Crystal record: Mo4FeSe8 (F-43m)

Mo4FeSe8 was modelled from Mo4GaSe8 (F-43m) by replacing Ga by Fe.

How was it computed?
PBE: plane-wave DFT (VASP), gave the structure
MACE-MPA-0: machine-learned potential, relaxed for itself
r2SCAN: meta-GGA DFT (VASP), at the PBE geometry

Computing times, on virtual CPUs of a shared server
Method | k-points | One run
PBE (VASP) | 5×5×5 | 3.4 min on 4 CPUs
r2SCAN (VASP) | 5×5×5 | 4 min on 8 CPUs
MACE-MPA-0 | n/a | under 1 s on 1 CPU
One run is the wall time to compute the 13-atom cell from scratch, at fixed geometry with those k-points, plus any analysis of its bands, orbitals and charges, which differs between methods.

The density of states is a broadened average over interpolated bands, and can be 20% or more from the value at the Fermi level itself. The spins were started parallel, and another order may lie lower.

What does the calculation predict?
Property | PBE | MACE-MPA-0 | r2SCAN
Formation energy (eV/atom) | −0.470 | −0.490 | n/a
Spin moment per atom (μB) | 0.27 | n/a | 0.45
Volume per atom (Å³) | 20.63 | 20.58 | n/a
Bulk modulus (GPa) | n/a | 84 | n/a
Density of states within 0.4 eV of E_F (states/eV per atom) | 0.74 | n/a | 0.50

It has no band gap in PBE, and the states at the Fermi level are mainly Mo d and Fe d.

What is known of its stability?
At 0 K, MACE-MPA-0 finds no imaginary vibration at the zone centre.

Where are the atoms?
{"space_group": "F-43m (No. 216)", "abc_angstrom": [10.236, 10.236, 10.236], "angles": [90, 90, 90], "sites": [["Fe", "4a", 0, 0, 0], ["Se", "16e", 0.1356, 0.1356, 0.8644], ["Se", "16e", 0.1358, 0.1358, 0.3642], ["Mo", "16e", 0.101, 0.101, 0.601]]}